Crystal record: Mn2PtNi (P4/mmm)

Mn2PtNi was derived from Fe2PtNi (Pmmm; itself made from Fe3Pt by substitution) by replacing Fe by Mn.

Method
Structure relaxed by PBEsol in the program VASP. Also run on that structure: r2SCAN (Quantum ESPRESSO) and LDA (Quantum ESPRESSO).

Computing times, on virtual CPUs of a shared server
Method | k-points | One run
PBEsol (VASP) | 11×11×10 | not given
LDA (Quantum ESPRESSO) | 11×11×10 | 75 s on 8 CPUs
r2SCAN (Quantum ESPRESSO) | 11×11×10 | 4.2 min on 12 CPUs
One run is the wall time to compute the 4-atom cell from scratch, at fixed geometry with those k-points, plus any analysis of its bands, orbitals and charges, which differs between methods.

The density of states is a broadened average over interpolated bands, and can be 20% or more from the value at the Fermi level itself. The formation energy's elemental references include antiferromagnetic fcc Mn. Bulk Mn2PtNi was computed with parallel spins. At its relaxed geometry under PBEsol, one antiparallel start ends about 90 meV per magnetic atom lower, so the moment, gap and stability given are not the ground state's.

Structure
Tetragonal, P4/mmm (No. 123), with a = 3.893 Å, c = 3.448 Å
Mn 2f (0, 1/2, 0)
Ni 1b (0, 0, 1/2)
Pt 1d (1/2, 1/2, 1/2)

Stability
At 0 K, PBEsol finds no imaginary vibration at the zone centre.

Properties
Property | Method and value
Formation energy (eV/atom) | PBEsol gives −0.094
Spin moment per atom (μB) | PBEsol gives 2.02, r2SCAN gives 2.24, LDA gives 1.96
Volume per atom (Å³) | PBEsol gives 13.07
Bulk modulus (GPa) | PBEsol gives 154
Density of states at E_F (states/eV per atom) | PBEsol gives 0.74, r2SCAN gives 0.32, LDA gives 0.94
Shear modulus (GPa) | PBEsol gives 73
Debye temperature from elasticity (K) | PBEsol gives 354
Highest phonon at Γ (cm⁻¹) | PBEsol gives 280

It has no band gap in PBEsol. Local-orbital RPBE in the program SIESTA disagrees on the formation energy, giving −0.315 eV/atom. The machine-learned potential SevenNet-l3i5 has no result, as it relaxes the crystal to another structure.